Relaxed structures: Ti3O4

In Ti3O4, a fraction x of the Ti atoms was replaced by Zr. Every composition used one cell of 14 atoms with 6 of these sites, and the atoms and the lattice relaxed.

Ti3O4 (Fmmm), relaxed in r2SCAN (VASP):
{"group": "Fmmm", "cell": {"a": 5.831, "b": 5.858, "c": 8.175}, "sites": [["O", "8e", 0.25, 0.25, 0], ["O", "8i", 0, 0, 0.2559], ["Ti", "4a", 0, 0, 0], ["Ti", "8f", 0.25, 0.25, 0.25]]}

Ti3O4 (Fmmm), relaxed in PBEsol (VASP):
{"group": "Fmmm", "cell": {"a": 5.789, "b": 5.816, "c": 8.107}, "sites": [["O", "8e", 0.25, 0.25, 0], ["O", "8i", 0, 0, 0.2574], ["Ti", "4a", 0, 0, 0], ["Ti", "8f", 0.25, 0.25, 0.25]]}

ZrTi5O8 (Cmmm), relaxed in PBEsol (VASP):
{"group": "Cmmm", "cell": {"a": 5.883, "b": 8.234, "c": 5.865}, "sites": [["O", "4i", 0, 0.2658, 0], ["O", "4j", 0, 0.2456, 0.5], ["O", "8o", 0.2446, 0.5, 0.2586], ["Ti", "2c", 0, 0.5, 0.5], ["Ti", "8m", 0.25, 0.25, 0.2525], ["Zr", "2a", 0, 0, 0]]}

Zr2TiO4 (Fmmm), relaxed in r2SCAN (VASP):
{"group": "Fmmm", "cell": {"a": 6.177, "b": 6.207, "c": 8.58}, "sites": [["O", "8e", 0.25, 0.25, 0], ["O", "8i", 0, 0, 0.2534], ["Ti", "4a", 0, 0, 0], ["Zr", "8f", 0.25, 0.25, 0.25]]}

Zr2TiO4 (Fmmm), relaxed in PBEsol (VASP):
{"group": "Fmmm", "cell": {"a": 6.135, "b": 6.164, "c": 8.527}, "sites": [["O", "8e", 0.25, 0.25, 0], ["O", "8i", 0, 0, 0.2538], ["Ti", "4a", 0, 0, 0], ["Zr", "8f", 0.25, 0.25, 0.25]]}

Zr5TiO8 (Cmmm), relaxed in PBEsol (VASP):
{"group": "Cmmm", "cell": {"a": 6.204, "b": 8.628, "c": 6.174}, "sites": [["O", "4i", 0, 0.2638, 0], ["O", "4j", 0, 0.2498, 0.5], ["O", "8o", 0.2448, 0.5, 0.2578], ["Ti", "2c", 0, 0.5, 0.5], ["Zr", "2a", 0, 0, 0], ["Zr", "8m", 0.25, 0.25, 0.2502]]}

Zr3O4 (Fmmm), relaxed in r2SCAN (VASP):
{"group": "Fmmm", "cell": {"a": 6.261, "b": 6.302, "c": 8.792}, "sites": [["O", "8e", 0.25, 0.25, 0], ["O", "8i", 0, 0, 0.2589], ["Zr", "4a", 0, 0, 0], ["Zr", "8f", 0.25, 0.25, 0.25]]}

Zr3O4 (Fmmm), relaxed in PBEsol (VASP):
{"group": "Fmmm", "cell": {"a": 6.221, "b": 6.259, "c": 8.731}, "sites": [["O", "8e", 0.25, 0.25, 0], ["O", "8i", 0, 0, 0.2598], ["Zr", "4a", 0, 0, 0], ["Zr", "8f", 0.25, 0.25, 0.25]]}
